Relaxed structures from a DFT study of interstitial Al in PbTiO3 (P4mm)

They can include metastable forms and reference structures, such as a clean host or a free molecule. Learned potentials proposed many of the starting structures, and made any amorphous part.

A periodic cell (AlO36Pb12Ti12, charge +3), relaxed in r2SCAN:
61
Lattice="7.6846 -3.8423 4.4826 3.8423 7.6846 -4.4826 -3.8423 7.6846 4.4826" pbc="T T T"
O 3.858 5.904 -2.674
Al 3.863 7.694 -2.746
Ti 5.846 5.695 -2.271
O 1.941 1.949 -0.631
O 1.869 5.687 -0.506
O 5.86 5.671 -0.515
O 1.873 9.694 -0.488
Pb 0.019 11.636 0.045
Pb 0.043 3.804 0.097
Pb 7.716 3.85 0.089
Pb 3.881 3.859 0.125
Pb 0.039 7.682 0.11
Pb 7.702 7.678 0.103
Pb 3.842 11.529 0.08
Pb 3.839 7.645 0.286
O 5.795 0.057 1.658
O 7.704 1.971 1.74
O 0.028 5.786 1.72
O 3.844 5.758 1.746
O 1.956 7.69 1.729
O 5.763 7.656 1.699
O 0.026 9.597 1.697
O 3.84 9.617 1.667
O 1.899 11.557 1.71
O 1.81 0.014 1.82
O 0.02 1.798 1.832
O 3.84 1.891 1.755
O 1.892 3.837 1.798
O 5.745 3.837 1.758
O 9.755 3.854 1.824
O 7.707 5.72 1.758
Ti 1.916 9.631 2.144
Ti 5.747 9.579 2.088
Ti 5.78 1.939 2.198
Ti 9.536 1.868 2.224
Ti 5.784 5.737 2.202
Ti 1.915 5.775 2.208
Ti 9.541 5.836 2.244
Ti 2.01 2.003 2.268
O 5.778 -1.885 3.832
O -1.898 5.764 3.884
O 1.95 9.647 3.904
O 5.766 9.62 3.85
O 5.785 1.899 3.96
O 2.01 1.977 4.027
O 1.931 5.797 3.973
O 5.783 5.776 3.963
Pb 3.879 3.878 4.486
Pb -0.057 7.75 4.543
Pb 3.828 7.749 4.536
O 5.805 -0.021 6.203
O 3.864 1.936 6.248
O 1.991 3.869 6.242
O 5.714 3.854 6.25
O 3.862 5.747 6.229
O -0.012 5.816 6.165
O 5.806 7.733 6.165
Ti 1.889 5.873 6.549
Ti 5.832 1.895 6.605
Ti 5.849 5.839 6.567
Pb 3.821 3.94 7.91

A periodic cell (AlO69Pb23Ti23, charge +3), relaxed in r2SCAN:
116
Lattice="-11.5269 3.8423 0 0 -11.5269 4.4826 -3.8423 7.6846 8.9651" pbc="T T T"
O -5.783 0.012 1.64
O -3.845 -1.868 1.672
O -9.641 0.014 1.667
O -3.833 1.884 1.663
O -7.693 1.964 1.667
Al -11.525 3.839 1.685
O -1.79 0 1.751
O -11.529 2.05 1.76
O -9.734 3.842 1.753
Ti -9.621 -1.918 2.106
Ti -5.791 -1.906 2.116
Ti -5.765 1.918 2.114
Ti -2.011 -1.99 2.168
Ti -9.529 1.843 2.164
Ti -2.001 1.993 2.167
O -9.589 -5.751 3.798
O -5.772 -5.784 3.867
O -1.894 -5.784 3.864
O -9.631 -1.951 3.866
O -1.996 -1.983 3.92
O -5.784 -1.928 3.875
O -9.541 1.857 3.917
O -5.762 1.907 3.869
O -1.995 1.97 3.918
O -9.55 5.831 3.919
Pb -7.679 -7.674 4.522
Pb -3.857 -7.661 4.536
Pb -11.528 -3.833 4.524
Pb -7.701 3.806 4.547
Pb -3.855 -3.852 4.585
Pb -7.654 -3.823 4.552
Pb -11.534 -0.011 4.573
Pb -7.675 -0.024 4.585
Pb -3.868 -0.025 4.584
Pb -3.857 3.822 4.554
Pb -11.544 3.823 4.737
O -5.743 -7.696 6.137
O -11.528 -1.927 6.143
O -9.617 3.842 6.15
O -5.771 3.819 6.127
O -7.701 5.771 6.129
O -13.448 7.672 6.134
O -1.885 -7.698 6.16
O -11.526 -5.896 6.236
O -7.686 -5.812 6.161
O -3.829 -5.784 6.165
O -9.64 -3.857 6.153
O -5.774 -3.865 6.173
O -1.922 -3.851 6.183
O -7.694 -1.951 6.169
O -3.855 -1.941 6.192
O -9.61 -0.008 6.175
O -5.771 -0.018 6.184
O -11.532 1.927 6.167
O -7.684 1.916 6.166
O -3.854 1.914 6.159
O -13.449 3.831 6.169
O -11.535 5.747 6.151
Ti -5.817 5.705 6.547
Ti -5.744 -5.785 6.617
Ti -1.907 -5.76 6.62
Ti -9.526 -5.688 6.648
Ti -9.614 -1.912 6.609
Ti -5.776 -1.935 6.638
Ti -1.941 -1.941 6.63
Ti -9.589 1.908 6.603
Ti -5.767 1.906 6.611
Ti -13.476 5.77 6.598
Ti -9.604 5.788 6.588
O -5.777 5.755 8.307
O -13.434 9.603 8.311
O -5.752 -5.774 8.377
O -13.446 -1.917 8.38
O -9.62 -1.926 8.367
O -5.758 -1.944 8.402
O -13.465 1.898 8.393
O -9.585 1.924 8.365
O -5.748 1.948 8.371
O -13.48 5.792 8.357
O -9.594 5.794 8.351
Pb -3.836 -3.839 8.898
Pb -11.515 -3.854 9.024
Pb -7.701 -3.833 9.027
Pb -11.488 0.006 9.016
Pb -7.712 0.044 9.005
Pb -3.841 0.054 8.999
Pb -7.699 3.843 9.023
Pb -11.491 3.883 9.015
Pb -3.843 3.874 8.999
Pb -11.512 7.681 9.012
Pb -7.699 7.685 9.001
O -9.616 -3.832 10.635
O -11.513 -1.905 10.601
O -7.702 -1.919 10.598
O -9.593 0.014 10.616
O -5.76 0.028 10.587
O -11.498 1.93 10.587
O -7.671 1.947 10.623
O -3.842 1.929 10.604
O -13.452 3.868 10.579
O -9.6 3.865 10.62
O -5.732 3.863 10.634
O -11.541 5.784 10.618
O -3.842 -5.726 10.681
O -5.703 -3.843 10.675
O -3.839 -1.97 10.666
O -13.502 0.003 10.67
Ti -13.396 -1.968 11.033
Ti -5.824 -1.845 10.998
Ti -13.374 1.99 11
Ti -9.608 -1.906 11.069
Ti -9.581 1.934 11.071
Ti -5.748 1.931 11.07
Pb -3.858 -3.781 12.333
O -9.605 -1.909 12.832
O -5.761 -1.909 12.761

A periodic cell (AlO36Pb12Ti12, charge +3), relaxed in HSE06:
61
Lattice="7.6846 -3.8423 4.4826 3.8423 7.6846 -4.4826 -3.8423 7.6846 4.4826" pbc="T T T"
O 3.858 5.902 -2.659
Al 3.863 7.693 -2.698
Ti 5.85 5.692 -2.266
O 1.935 1.943 -0.66
O 1.859 5.679 -0.539
O 5.87 5.665 -0.546
O 1.865 9.703 -0.521
Pb 0.041 3.808 0.133
Pb 7.713 3.851 0.126
Pb 0.037 7.684 0.144
Pb 7.696 7.685 0.135
Pb 3.844 11.529 0.111
Pb 0.018 11.63 0.081
Pb 3.88 3.863 0.158
Pb 3.837 7.646 0.314
O 5.793 0.055 1.653
O 7.704 1.966 1.732
O 5.749 3.836 1.749
O 0.027 5.784 1.719
O 3.843 5.76 1.737
O 1.954 7.689 1.72
O 5.761 7.657 1.691
O 0.026 9.6 1.694
O 3.841 9.616 1.661
O 1.906 11.557 1.705
O 1.811 0.013 1.836
O 0.019 1.799 1.845
O 3.839 1.895 1.753
O 1.897 3.836 1.792
O 9.753 3.854 1.838
O 7.707 5.728 1.752
Ti 1.916 9.631 2.149
Ti 5.746 9.578 2.093
Ti 5.78 1.938 2.202
Ti 9.534 1.864 2.226
Ti 5.784 5.737 2.202
Ti 1.914 5.774 2.211
Ti 9.539 5.84 2.245
Ti 2.013 2.006 2.271
O 5.786 -1.888 3.802
O 5.773 9.625 3.816
O 5.788 1.898 3.926
O -1.902 5.769 3.854
O 1.93 5.798 3.938
O 5.784 5.774 3.926
O 1.949 9.643 3.873
O 2.018 1.986 3.995
Pb 3.883 3.879 4.495
Pb -0.055 7.748 4.579
Pb 3.826 7.744 4.567
O 5.804 -0.02 6.202
O 3.864 1.95 6.238
O 2.006 3.87 6.234
O 5.705 3.855 6.242
O 3.862 5.736 6.224
O -0.011 5.814 6.165
O 5.805 7.732 6.163
Ti 5.832 1.894 6.616
Ti 5.851 5.841 6.579
Ti 1.886 5.874 6.56
Pb 3.821 3.933 7.908

A periodic cell (AlO36Pb12Ti12, charge +2, net moment 1 μB), relaxed in HSE06:
61
Lattice="7.6846 -3.8423 4.4826 3.8423 7.6846 -4.4826 -3.8423 7.6846 4.4826" pbc="T T T"
O 3.814 5.913 -2.68
Al 3.861 7.704 -2.709
Ti 5.824 5.727 -2.173
O 1.919 1.946 -0.669
O 1.856 5.68 -0.549
O 1.858 9.695 -0.518
O 5.851 5.666 -0.382
Pb 0.041 3.813 0.126
Pb 3.905 3.878 0.144
Pb 7.674 3.88 0.101
Pb 0.04 7.693 0.138
Pb 7.675 7.662 0.121
Pb 0.042 11.628 0.112
Pb 3.815 11.551 0.147
Pb 3.841 7.642 0.304
O 5.816 0.063 1.639
O 7.707 1.976 1.713
O 7.718 5.731 1.75
O 0.022 5.784 1.71
O 3.836 5.761 1.729
O 1.951 7.678 1.693
O 5.768 7.661 1.687
O 0.011 9.58 1.689
O 3.857 9.588 1.664
O 1.923 11.497 1.688
O 1.808 0.063 1.815
O 0.01 1.816 1.838
O 3.845 1.898 1.754
O 1.893 3.842 1.777
O 5.751 3.828 1.75
O 9.747 3.875 1.833
Ti 5.751 9.578 2.088
Ti 1.917 9.652 2.139
Ti 5.787 1.932 2.191
Ti 9.538 1.874 2.214
Ti 5.787 5.736 2.16
Ti 1.909 5.777 2.198
Ti 9.544 5.842 2.248
Ti 2.016 2.009 2.269
O 5.79 -1.891 3.794
O -1.9 5.762 3.846
O 5.783 9.631 3.811
O 5.8 1.891 3.916
O 1.942 5.807 3.926
O 5.782 5.768 3.889
O 1.955 9.653 3.873
O 2.034 1.977 3.993
Pb 3.89 3.884 4.494
Pb -0.061 7.737 4.601
Pb 3.827 7.755 4.551
O 0.044 5.802 6.138
O 5.808 -0.02 6.197
O 3.87 1.929 6.234
O 5.701 3.847 6.233
O 2.031 3.858 6.232
O 3.874 5.741 6.196
O 5.798 7.732 6.16
Ti 1.872 5.87 6.54
Ti 5.824 1.892 6.604
Ti 5.841 5.84 6.569
Pb 3.802 3.944 7.901

A periodic cell (AlO36Pb12Ti12, charge +3), relaxed in DD-RSH-CAM:
61
Lattice="7.6846 -3.8423 4.4826 3.8423 7.6846 -4.4826 -3.8423 7.6846 4.4826" pbc="T T T"
Al 3.863 7.694 -2.683
O 3.86 5.911 -2.647
Ti 5.85 5.695 -2.261
O 1.934 1.941 -0.679
O 5.879 5.655 -0.553
O 1.848 5.669 -0.547
O 1.857 9.714 -0.527
Pb 0.046 3.819 0.142
Pb 7.699 3.851 0.136
Pb 7.699 7.684 0.146
Pb 3.838 11.53 0.123
Pb 0.022 11.62 0.091
Pb 3.877 3.861 0.176
Pb 0.037 7.684 0.157
Pb 3.832 7.644 0.332
O 5.794 0.054 1.649
O 7.706 1.963 1.732
O 5.752 3.836 1.743
O 0.026 5.782 1.718
O 3.842 5.763 1.735
O 1.953 7.688 1.716
O 5.761 7.657 1.686
O 0.025 9.603 1.692
O 3.84 9.611 1.658
O 1.908 11.56 1.709
O 1.803 0.015 1.849
O 3.836 1.894 1.757
O 1.896 3.833 1.797
O 7.71 5.728 1.754
O 0.02 1.791 1.861
O 9.762 3.855 1.852
Ti 1.912 9.633 2.141
Ti 5.748 9.58 2.083
Ti 5.78 1.936 2.195
Ti 9.536 1.864 2.23
Ti 5.787 5.737 2.196
Ti 1.91 5.77 2.207
Ti 2.012 2.004 2.28
Ti 9.542 5.84 2.251
O 5.788 -1.889 3.78
O -1.903 5.768 3.836
O 5.778 9.625 3.792
O 5.791 1.896 3.907
O 1.927 5.802 3.923
O 5.787 5.773 3.907
O 1.947 9.64 3.853
O 2.024 1.991 3.993
Pb 3.884 3.879 4.512
Pb 3.826 7.748 4.578
Pb -0.049 7.752 4.589
O 5.806 -0.022 6.205
O 3.866 1.948 6.236
O 2.004 3.87 6.234
O 5.709 3.854 6.243
O 3.863 5.74 6.221
O -0.012 5.819 6.167
O 5.807 7.734 6.167
Ti 5.83 1.893 6.611
Ti 5.848 5.84 6.573
Ti 1.886 5.87 6.551
Pb 3.815 3.939 7.909

A periodic cell (AlO36Pb12Ti12, charge +2, net moment 1 μB), relaxed in DD-RSH-CAM:
61
Lattice="7.6846 -3.8423 4.4826 3.8423 7.6846 -4.4826 -3.8423 7.6846 4.4826" pbc="T T T"
O 3.806 5.928 -2.666
Al 3.856 7.708 -2.689
Ti 5.822 5.729 -2.154
O 1.909 1.94 -0.692
O 1.847 5.674 -0.558
O 1.848 9.701 -0.523
O 5.854 5.655 -0.359
Pb 0.047 3.819 0.143
Pb 7.663 3.884 0.115
Pb 7.676 7.66 0.135
Pb 0.05 11.629 0.127
Pb 3.907 3.876 0.162
Pb 0.041 7.696 0.15
Pb 3.805 11.559 0.166
Pb 3.841 7.642 0.321
O 5.816 0.062 1.636
O 7.707 1.972 1.714
O 5.752 3.822 1.747
O 7.721 5.733 1.749
O 0.022 5.783 1.709
O 3.834 5.762 1.724
O 1.951 7.675 1.691
O 5.768 7.664 1.682
O 0.012 9.583 1.687
O 3.856 9.585 1.663
O 1.926 11.489 1.681
O 1.794 0.07 1.832
O 3.841 1.896 1.761
O 1.895 3.839 1.783
O 9.751 3.879 1.85
O 0.006 1.81 1.856
Ti 5.789 5.736 2.145
Ti 1.916 9.646 2.135
Ti 5.753 9.579 2.076
Ti 5.786 1.929 2.188
Ti 9.539 1.874 2.217
Ti 1.908 5.773 2.195
Ti 2.014 2.007 2.28
Ti 9.545 5.842 2.254
O 5.802 -1.894 3.767
O -1.903 5.764 3.824
O 5.789 9.634 3.785
O 5.804 1.888 3.901
O 1.945 5.811 3.911
O 5.782 5.765 3.863
O 1.955 9.649 3.855
O 2.039 1.98 3.992
Pb 3.892 3.886 4.496
Pb -0.064 7.732 4.62
Pb 3.83 7.761 4.558
O 0.052 5.802 6.129
O 5.805 -0.02 6.2
O 3.872 1.933 6.226
O 5.699 3.848 6.228
O 2.04 3.861 6.229
O 3.877 5.738 6.188
O 5.799 7.734 6.163
Ti 1.878 5.87 6.528
Ti 5.822 1.892 6.595
Ti 5.84 5.84 6.562
Pb 3.801 3.946 7.899
